Relaxed structures: TiC

Films of TiC were cut with (001) or (110) faces. Each has the bulk's composition, and bare surfaces. The in-plane lattice was held at the bulk's, and all atoms relaxed.

The (110) surface of TiC (Fm-3m), 12.3 Å film, relaxed in PBE (VASP):
16
Lattice="3.0647 0 0 0 4.3342 0 0 0 23.7231" pbc="T T F"
C 1.532 0 6.51
Ti 1.532 2.167 6.648
Ti 0 0 8.005
C 0 2.167 7.981
C 1.532 0 9.565
Ti 1.532 2.167 9.612
Ti 0 0 11.085
C 0 2.167 11.083
C 1.532 0 12.64
Ti 1.532 2.167 12.638
Ti 0 0 14.111
C 0 2.167 14.158
C 1.532 0 15.742
Ti 1.532 2.167 15.718
Ti 0 0 17.075
C 0 2.167 17.213
